Relaxed structures: PtAg

The crystal structure of PtAg was changed from P63/mmc to CsCl type or CuPt type. The composition was held, and the atoms and the lattice relaxed within each structure's symmetry.

PtAg (P63/mmc), relaxed in TPSS (VASP):
{"group": "P6_3/mmc", "cell": {"a": 2.786, "c": 9.515}, "sites": [["Ag", "2a", 0, 0, 0], ["Pt", "2c", "1/3", "2/3", 0.25]]}

PtAg (P63/mmc), relaxed in PBE (CP2K):
{"group": "P6_3/mmc", "cell": {"a": 2.807, "c": 9.635}, "sites": [["Ag", "2a", 0, 0, 0], ["Pt", "2c", "1/3", "2/3", 0.25]]}

PtAg (Pm-3m), unstable to distortion according to a learned potential, relaxed in PBEsol (VASP):
{"group": "Pm-3m", "cell": {"a": 3.159}, "sites": [["Ag", "1a", 0, 0, 0], ["Pt", "1b", 0.5, 0.5, 0.5]]}

PtAg (Pm-3m), unstable to distortion according to a learned potential, relaxed in TPSS (VASP):
{"group": "Pm-3m", "cell": {"a": 3.185}, "sites": [["Ag", "1a", 0, 0, 0], ["Pt", "1b", 0.5, 0.5, 0.5]]}

PtAg (Pm-3m), unstable to distortion according to a learned potential, relaxed in PBE (CP2K):
{"group": "Pm-3m", "cell": {"a": 3.217}, "sites": [["Ag", "1a", 0, 0, 0], ["Pt", "1b", 0.5, 0.5, 0.5]]}

PtAg (R-3m), relaxed in PBEsol (VASP):
{"group": "R-3m", "cell": {"a": 2.776, "c": 14.015}, "sites": [["Ag", "3a", 0, 0, 0], ["Pt", "3b", 0, 0, 0.5]]}

PtAg (R-3m), relaxed in TPSS (VASP):
{"group": "R-3m", "cell": {"a": 2.799, "c": 14.107}, "sites": [["Ag", "3a", 0, 0, 0], ["Pt", "3b", 0, 0, 0.5]]}
